Relaxed structures: In2GaAlP4

In strained In2GaAlP4, one Ga atom in 4 was replaced by Zn or Ge. All runs used one cell of 32 atoms, in which the atoms and the lattice normal to the strained plane relaxed.

In2GaAlP4 (P1), under -2% of biaxial strain in the (001) plane (on the ordered crystal's own axes), relaxed in PBEsol:
32
Lattice="-5.8776 6.4984 -0.0391 1.9599 5.367 -6.9933 -1.9585 -7.6297 -6.9135" pbc="T T T"
P -3.917 3.57 -12.738
Ga -3.917 1.284 -12.221
P -1.957 0.779 -10.996
In -1.959 -1.685 -10.491
In -3.918 4.813 -10.531
P -5.877 4.284 -9.064
P -1.959 4.284 -9.065
P -3.918 -2.214 -9.025
In -5.877 1.805 -8.678
In -1.958 1.805 -8.678
In -3.917 8.303 -8.718
P -3.917 1.149 -7.25
P 0.001 1.149 -7.251
P -1.958 7.647 -7.29
P -1.958 -5.35 -7.211
Al -5.877 5.33 -6.963
Al -1.959 5.33 -6.963
Al -3.918 11.828 -7.003
Al -3.918 -1.168 -6.924
P -3.918 4.701 -5.784
P 0.001 4.701 -5.785
P -1.959 -1.797 -5.745
Ga -3.917 2.415 -5.267
Ga 0.001 2.415 -5.268
Ga -1.958 -4.083 -5.228
P -3.917 8.409 -4.082
P -5.877 1.91 -4.042
P -1.958 1.91 -4.042
In -3.919 5.945 -3.578
In -1.96 -0.554 -3.538
P -5.878 5.415 -2.111
In -1.959 2.936 -1.725

In2GaAlP4 (P1), under -2% of biaxial strain in the (001) plane (on the ordered crystal's own axes), relaxed in r2SCAN:
32
Lattice="-5.8776 6.4984 -0.0449 1.9597 5.3728 -7.0398 -1.9587 -7.624 -6.9488" pbc="T T T"
P -3.917 3.582 -12.819
Ga -3.917 1.294 -12.299
P -1.958 0.791 -11.065
In -1.959 -1.678 -10.552
In -3.918 4.82 -10.598
P -3.918 -2.203 -9.071
P -5.877 4.295 -9.117
P -1.959 4.295 -9.117
In -3.918 8.308 -8.778
In -5.877 1.81 -8.733
In -1.959 1.81 -8.733
P -3.918 1.152 -7.293
P 0.001 1.152 -7.293
P -1.958 7.65 -7.338
P -1.958 -5.347 -7.248
Al -3.918 11.833 -7.055
Al -3.918 -1.164 -6.965
Al -5.877 5.334 -7.01
Al -1.959 5.334 -7.01
P -1.959 -1.791 -5.78
P -3.918 4.708 -5.825
P 0 4.708 -5.825
Ga -1.959 -4.079 -5.26
Ga -3.918 2.42 -5.305
Ga 0.001 2.42 -5.305
P -5.877 1.917 -4.07
P -1.959 1.917 -4.071
P -3.918 8.415 -4.116
In -1.96 -0.553 -3.558
In -3.919 5.946 -3.603
P -5.878 5.421 -2.122
In -1.959 2.935 -1.739

Zn substituting for Ga in In2GaAlP4 (P1), under -2% of biaxial strain in the (001) plane (on the ordered crystal's own axes), 1 in 4, relaxed in PBEsol:
32
Lattice="-5.8776 6.4984 -0.0518 1.96 5.3809 -7.0127 -1.9584 -7.6159 -6.9073" pbc="T T T"
P -3.92 3.594 -12.764
Ga -3.931 1.303 -12.219
P -1.954 0.802 -11.017
In -3.919 4.834 -10.555
In -1.959 -1.675 -10.531
P -5.883 4.288 -9.091
P -1.966 4.287 -9.076
P -3.907 -2.208 -9.029
In -5.854 1.8 -8.714
In -1.937 1.802 -8.687
In -3.946 8.316 -8.748
P -1.976 7.673 -7.312
P -1.95 -5.326 -7.225
P -3.908 1.166 -7.248
P 0.004 1.172 -7.245
Al -1.945 5.349 -6.97
Al 1.94 5.346 -6.976
Al -5.87 5.355 -6.994
Al -3.913 -1.16 -6.925
P -3.917 4.715 -5.797
P -0.001 4.7 -5.811
P -1.95 -1.777 -5.742
Ga -3.904 2.427 -5.252
Zn -0.002 2.429 -5.266
Ga -1.96 -4.071 -5.232
P -5.881 1.919 -4.058
P -1.949 1.929 -4.055
P -3.928 8.423 -4.114
In -3.906 5.975 -3.593
In -1.971 -0.518 -3.534
P -5.876 5.421 -2.129
In -1.977 2.921 -1.745

Zn substituting for Ga in In2GaAlP4 (P1), under -2% of biaxial strain in the (001) plane (on the ordered crystal's own axes), 1 in 4, relaxed in r2SCAN:
32
Lattice="-5.8776 6.4985 -0.0584 1.96 5.3876 -7.0636 -1.9585 -7.6093 -6.9452" pbc="T T T"
P -3.92 3.608 -12.852
Ga -3.93 1.315 -12.304
P -1.954 0.815 -11.093
In -1.959 -1.669 -10.596
In -3.919 4.843 -10.628
P -3.907 -2.194 -9.079
P -5.882 4.301 -9.149
P -1.966 4.3 -9.135
In -5.855 1.807 -8.772
In -3.944 8.323 -8.815
In -1.938 1.809 -8.748
P -1.975 7.676 -7.365
P -1.95 -5.321 -7.264
P -3.909 1.17 -7.294
P 0.003 1.172 -7.301
Al -3.913 -1.154 -6.969
Al -5.871 5.358 -7.043
Al -1.947 5.353 -7.021
Al 1.941 5.352 -7.027
P -0.001 4.716 -5.858
P -1.951 -1.771 -5.78
P -3.917 4.722 -5.842
Ga -1.96 -4.066 -5.265
Ga -3.905 2.432 -5.293
Zn -0.002 2.433 -5.307
P -5.882 1.926 -4.089
P -1.957 1.934 -4.08
P -3.919 8.429 -4.145
In -1.97 -0.518 -3.556
In -3.907 5.976 -3.621
P -5.876 5.427 -2.142
In -1.977 2.922 -1.759

Ge substituting for Ga in In2GaAlP4 (P1), under -2% of biaxial strain in the (001) plane (on the ordered crystal's own axes), 1 in 4, relaxed in PBEsol:
32
Lattice="-5.8776 6.4983 -0.034 1.9636 5.3644 -7.0332 -1.9549 -7.6323 -6.9555" pbc="T T T"
P -3.907 3.566 -12.805
Ga -3.901 1.275 -12.308
P -1.953 0.768 -11.064
In -3.917 4.808 -10.594
In -1.96 -1.69 -10.527
P -3.929 -2.21 -9.073
P -5.868 4.303 -9.099
P -1.954 4.288 -9.12
In -3.886 8.288 -8.782
In -5.885 1.818 -8.701
In -1.967 1.803 -8.748
P -3.91 1.15 -7.298
P 0.009 1.158 -7.308
P -1.946 7.632 -7.325
P -1.96 -5.358 -7.24
Al -3.918 -1.167 -6.965
Al -5.878 5.328 -6.983
Al -1.966 5.315 -7.011
Al -3.897 11.818 -7.045
P -1.961 -1.798 -5.779
P -3.915 4.707 -5.809
P 0.008 4.709 -5.809
Ga -1.952 -4.091 -5.257
Ga -3.918 2.412 -5.318
Ge 0.009 2.403 -5.303
P -5.863 1.906 -4.07
P -1.96 1.911 -4.055
P -3.904 8.417 -4.086
In -1.957 -0.573 -3.565
In -3.934 5.934 -3.595
P -5.884 5.41 -2.114
In -1.953 2.941 -1.719

Ge substituting for Ga in In2GaAlP4 (P1), under -2% of biaxial strain in the (001) plane (on the ordered crystal's own axes), 1 in 4, relaxed in r2SCAN:
32
Lattice="-5.8776 6.4983 -0.0413 1.9595 5.3684 -7.0805 -1.9589 -7.6283 -6.9971" pbc="T T T"
P -3.916 3.574 -12.895
Ga -3.908 1.28 -12.394
P -1.961 0.776 -11.143
In -3.922 4.811 -10.666
In -1.964 -1.688 -10.595
P -5.874 4.31 -9.156
P -1.961 4.296 -9.175
P -3.932 -2.201 -9.124
In -3.894 8.291 -8.85
In -5.884 1.818 -8.76
In -1.972 1.803 -8.812
P 0.001 1.16 -7.357
P -1.956 7.635 -7.377
P -1.964 -5.357 -7.283
P -3.911 1.153 -7.34
Al -1.971 5.318 -7.061
Al -3.903 11.82 -7.1
Al -3.921 -1.164 -7.01
Al -5.882 5.332 -7.038
P -3.92 4.714 -5.854
P 0.001 4.712 -5.853
P -1.964 -1.792 -5.818
Ga -3.919 2.418 -5.356
Ga -1.955 -4.088 -5.295
Ge 0.007 2.405 -5.342
P -5.866 1.912 -4.105
P -1.963 1.92 -4.084
P -3.906 8.424 -4.119
In -1.959 -0.572 -3.586
In -3.931 5.935 -3.621
P -5.884 5.417 -2.128
In -1.955 2.939 -1.731
